Relaxed structures: Ge5C

Biaxial strain was applied to Ge5C in the (0001) plane. Positive strain is tensile. The atoms and the rest of the lattice relaxed, so that the only stress is the imposed one.

Ge5C (P-62m), -1% biaxial strain in the (0001) plane, relaxed in PBE (GPAW):
{"group": "P-62m", "cell": {"a": 6.524, "c": 6.148}, "sites": [["C", "2e", 0, 0, 0.3725], ["Ge", "4h", "1/3", "2/3", 0.3004], ["Ge", "6i", 0, 0.2731, 0.2044]]}

Ge5C (P-62m), +1% biaxial strain in the (0001) plane, relaxed in PBE (GPAW):
{"group": "P-62m", "cell": {"a": 6.656, "c": 6.128}, "sites": [["C", "2e", 0, 0, 0.3723], ["Ge", "4h", "1/3", "2/3", 0.2987], ["Ge", "6i", 0, 0.2728, 0.2057]]}

Ge5C (P-62m), +2% biaxial strain in the (0001) plane, relaxed in PBE (GPAW):
{"group": "P-62m", "cell": {"a": 6.722, "c": 6.12}, "sites": [["C", "2e", 0, 0, 0.3723], ["Ge", "4h", "1/3", "2/3", 0.2979], ["Ge", "6i", 0, 0.2725, 0.2062]]}

Ge5C (P-62m), +2% biaxial strain in the (0001) plane, other dimensions held, relaxed in PBE (GPAW):
{"group": "P-62m", "cell": {"a": 6.722, "c": 6.138}, "sites": [["C", "2e", 0, 0, 0.3725], ["Ge", "4h", "1/3", "2/3", 0.2983], ["Ge", "6i", 0, 0.2725, 0.2062]]}
